Relaxed structures: Ga3P2As

One point defect at a time was put into Ga3P2As: Ga vacancy (next to 1 As and 3 P); Ga vacancy (next to 3 As and 1 P); P interstitial. The perfect cell has 24 atoms. Its lattice was held, and the atoms relaxed.

A neutral Ga vacancy (next to 1 As and 3 P) in Ga3P2As (Pmn21), 24-atom cell, relaxed in r2SCAN:
23
Lattice="-3.9051 0 -5.5144 3.9051 0 -5.5144 0 -11.7273 0" pbc="T T T"
Ga 0.007 -8.703 -10.999
Ga -1.953 -6.798 -8.26
Ga 1.953 -6.744 -8.253
Ga -1.953 -3.004 -8.249
P 0.015 -2.979 -6.954
As -0.013 -10.731 -6.87
P -0.007 -6.799 -6.89
Ga -3.857 -1.106 -5.564
Ga -0.048 -1.106 -5.564
Ga -0.007 -8.703 -5.484
Ga -3.878 -4.847 -5.5
Ga -0.028 -4.847 -5.5
P 1.953 -4.896 -4.163
As 1.953 -1.009 -4.163
P -1.953 -8.731 -4.116
P 1.953 -8.723 -4.139
P -1.953 -4.805 -4.104
As -1.953 -1.221 -3.992
Ga -1.953 -10.765 -2.827
Ga 1.953 -10.688 -2.827
As 0.013 -10.731 -1.356
P 0.007 -6.799 -1.376
P -0.015 -2.979 -1.44

A neutral Ga vacancy (next to 1 As and 3 P) in Ga3P2As (Pmn21), 24-atom cell, relaxed in PBEsol:
23
Lattice="-3.8974 0 -5.5006 3.8974 0 -5.5006 0 -11.7067 0" pbc="T T T"
Ga 0.008 -8.681 -10.972
Ga -1.949 -6.764 -8.246
Ga -1.949 -2.989 -8.181
P 0.1 -2.956 -7.011
P -0.006 -6.767 -6.877
As -0.022 -10.733 -6.832
Ga -0.008 -8.681 -5.471
Ga -3.878 -4.799 -5.507
Ga -0.019 -4.799 -5.507
Ga -3.829 -1.147 -5.536
Ga -0.069 -1.147 -5.536
P 1.949 -4.859 -4.156
As 1.949 -1.013 -4.151
P -1.949 -8.733 -4.091
P 1.949 -8.697 -4.127
P -1.949 -4.688 -4.096
As -1.949 -1.397 -3.894
Ga -1.949 -10.803 -2.806
Ga 1.949 -10.67 -2.824
Ga -1.949 -6.696 -2.753
P -0.1 -2.956 -1.51
P 0.006 -6.767 -1.376
As 0.022 -10.733 -1.332

A neutral Ga vacancy (next to 3 As and 1 P) in Ga3P2As (Pmn21), 24-atom cell, relaxed in r2SCAN:
23
Lattice="-3.9051 0 -5.5144 3.9051 0 -5.5144 0 -11.7273 0" pbc="T T T"
Ga 0 -8.794 -10.996
Ga 0 -4.841 -11.014
Ga -1.959 -6.818 -8.24
Ga 1.959 -6.818 -8.24
As 0 -10.7 -6.929
P 0 -6.806 -6.889
P 0 -2.987 -6.933
Ga 0 -1.031 -5.62
Ga 0 -8.716 -5.482
Ga 0 -4.881 -5.496
As -2.005 -0.988 -4.223
As 2.005 -0.988 -4.223
P -1.94 -8.743 -4.118
P 1.94 -8.743 -4.118
P -1.948 -4.899 -4.131
P 1.948 -4.899 -4.131
Ga -1.896 -10.728 -2.796
Ga 1.896 -10.728 -2.796
Ga -1.918 -2.963 -2.731
Ga 1.918 -2.963 -2.731
P 0 -6.827 -1.354
P 0 -2.885 -1.328
As 0 -10.933 -1.222

A neutral Ga vacancy (next to 3 As and 1 P) in Ga3P2As (Pmn21), 24-atom cell, relaxed in PBEsol:
23
Lattice="-3.8974 0 -5.5006 3.8974 0 -5.5006 0 -11.7067 0" pbc="T T T"
Ga 0 -8.814 -10.972
Ga -1.949 -6.804 -8.22
Ga 1.949 -6.804 -8.22
As 0 -10.695 -6.889
P 0 -6.79 -6.862
P 0 -2.957 -6.9
Ga 0 -8.704 -5.459
Ga 0 -4.858 -5.479
Ga 0 -1.026 -5.523
As -2.144 -0.98 -4.291
As 2.144 -0.98 -4.291
P -1.937 -8.746 -4.094
P 1.937 -8.746 -4.094
P -1.949 -4.873 -4.119
P 1.949 -4.873 -4.119
Ga -1.897 -10.754 -2.79
Ga 1.897 -10.754 -2.79
Ga -1.928 -2.921 -2.734
Ga 1.928 -2.921 -2.734
P 0 -6.821 -1.347
P 0 -2.79 -1.331
As 0 -11.022 -1.187
Ga 0 -4.8 -0.008

A neutral P interstitial in Ga3P2As (Pmn21), 24-atom cell, relaxed in r2SCAN:
25
Lattice="-3.9051 0 -5.5144 3.9051 0 -5.5144 0 -11.7273 0" pbc="T T T"
As 1.092 -1.352 -8.659
Ga -1.913 -6.862 -8.237
Ga 1.949 -6.84 -8.196
Ga -1.848 -3.07 -8.232
Ga 2.069 -3.338 -7.968
As 0.082 -10.658 -6.977
P 0.016 -6.824 -6.864
P -0.005 -3.177 -6.737
Ga 0.151 -1.065 -5.707
Ga 0.005 -8.712 -5.505
Ga 0.006 -5.018 -5.357
Ga -3.834 -4.935 -5.424
P -1.854 -0.314 -4.865
P 1.963 -8.735 -4.168
P -1.982 -8.563 -4.247
As 2.005 -1.042 -4.159
P -1.923 -4.994 -4.051
P 2.01 -4.961 -4.108
Ga -1.96 -10.477 -3.019
Ga 1.999 -10.684 -2.858
As -0.061 -10.634 -1.579
P 0.023 -6.791 -1.394
P 0.152 -3.05 -1.303
Ga -0.064 -0.946 -0.272
Ga -0.032 -8.697 -0.049

A neutral P interstitial in Ga3P2As (Pmn21), 24-atom cell, relaxed in PBEsol:
25
Lattice="-3.8974 0 -5.5006 3.8974 0 -5.5006 0 -11.7067 0" pbc="T T T"
As 1.043 -1.302 -8.645
Ga -1.908 -6.858 -8.213
Ga 1.944 -6.813 -8.173
Ga -1.832 -3.077 -8.211
Ga 2.075 -3.294 -7.982
As 0.092 -10.665 -6.936
P 0.016 -6.821 -6.844
P 0.015 -3.178 -6.74
Ga 0.145 -1.097 -5.666
Ga 0.002 -8.706 -5.479
Ga 3.858 -8.686 -5.544
Ga -3.831 -4.932 -5.419
Ga 0.01 -5.015 -5.349
P -1.853 -0.257 -4.891
P -1.985 -8.532 -4.236
P 1.958 -8.729 -4.148
P -1.921 -4.972 -4.052
P 2.006 -4.962 -4.1
As 2.007 -1.052 -4.13
Ga -1.952 -10.446 -3.006
Ga 2.006 -10.672 -2.834
As -0.057 -10.624 -1.564
P 0.022 -6.783 -1.393
P 0.159 -3.052 -1.311
Ga -0.071 -0.966 -0.271
